Relaxed structures: In5P3As2

In In5P3As2, every In atom was replaced by Al or Ga. Each began in the structure of In5P3As2, and the atoms and the lattice relaxed within its symmetry.

In5P3As2 (R3m), relaxed in r2SCAN+D3(BJ) (VASP):
{"group": "R3m", "cell": {"a": 4.212, "c": 51.612}, "sites": [["As", "3a", 0, 0, 0.4488], ["As", "3a", 0, 0, 0.8509], ["In", "3a", 0, 0, 0.2022], ["In", "3a", 0, 0, 0.3978], ["In", "3a", 0, 0, 0.6007], ["In", "3a", 0, 0, 0.8], ["In", "3a", 0, 0, 0.9993], ["P", "3a", 0, 0, 0.0487], ["P", "3a", 0, 0, 0.2515], ["P", "3a", 0, 0, 0.6501]]}

Ga5P3As2 (R3m), relaxed in r2SCAN+D3(BJ) (VASP):
{"group": "R3m", "cell": {"a": 3.897, "c": 47.751}, "sites": [["As", "3a", 0, 0, 0.1489], ["As", "3a", 0, 0, 0.5512], ["Ga", "3a", 0, 0, 0.0008], ["Ga", "3a", 0, 0, 0.1999], ["Ga", "3a", 0, 0, 0.3993], ["Ga", "3a", 0, 0, 0.6024], ["Ga", "3a", 0, 0, 0.7976], ["P", "3a", 0, 0, 0.35], ["P", "3a", 0, 0, 0.7485], ["P", "3a", 0, 0, 0.9515]]}

Ga5P3As2 (R3m), held on the lattice of In5P3As2, relaxed in PBE (VASP):
{"group": "R3m", "cell": {"a": 4.278, "c": 52.415}, "sites": [["As", "3a", 0, 0, 0.4491], ["As", "3a", 0, 0, 0.8516], ["Ga", "3a", 0, 0, 0.2027], ["Ga", "3a", 0, 0, 0.3974], ["Ga", "3a", 0, 0, 0.6009], ["Ga", "3a", 0, 0, 0.8], ["Ga", "3a", 0, 0, 0.9991], ["P", "3a", 0, 0, 0.048], ["P", "3a", 0, 0, 0.2515], ["P", "3a", 0, 0, 0.6497]]}
